Relaxed structures: Ga3P2As

In Ga3P2As, every Ga atom was replaced by Al or In. Each began in the structure of Ga3P2As, and the atoms and the lattice relaxed within its symmetry.

Ga3P2As (Imm2), relaxed in PBEsol (VASP):
{"group": "Imm2", "cell": {"a": 3.896, "b": 11.685, "c": 5.508}, "sites": [["As", "2b", 0, 0.5, 0.2491], ["Ga", "2a", 0, 0, 0.0121], ["Ga", "4d", 0, 0.3287, 0.994], ["P", "4d", 0, 0.1675, 0.2504]]}

Ga3P2As (Imm2), relaxed in PBE (CP2K):
{"group": "Imm2", "cell": {"a": 3.958, "b": 11.871, "c": 5.595}, "sites": [["As", "2b", 0, 0.5, 0.2489], ["Ga", "2a", 0, 0, 0.0117], ["Ga", "4d", 0, 0.3284, 0.9942], ["P", "4d", 0, 0.1674, 0.2505]]}

In3P2As (Imm2), relaxed in PBEsol (VASP):
{"group": "Imm2", "cell": {"a": 4.207, "b": 12.619, "c": 5.947}, "sites": [["As", "2b", 0, 0.5, 0.2485], ["In", "2a", 0, 0, 0.0106], ["In", "4d", 0, 0.3292, 0.9947], ["P", "4d", 0, 0.1674, 0.2507]]}

Al3P2As (Imm2), held on the lattice of Ga3P2As, relaxed in PBEsol (VASP):
{"group": "Imm2", "cell": {"a": 3.896, "b": 11.685, "c": 5.508}, "sites": [["Al", "2a", 0, 0, 0.9886], ["Al", "4d", 0, 0.329, 0.0057], ["As", "2b", 0, 0.5, 0.7513], ["P", "4d", 0, 0.1675, 0.7493]]}

Al3P2As (Imm2), held on the lattice of Ga3P2As, relaxed in PBE (CP2K):
{"group": "Imm2", "cell": {"a": 3.958, "b": 11.871, "c": 5.595}, "sites": [["Al", "2a", 0, 0, 0.0115], ["Al", "4d", 0, 0.3289, 0.9943], ["As", "2b", 0, 0.5, 0.249], ["P", "4d", 0, 0.1675, 0.2505]]}
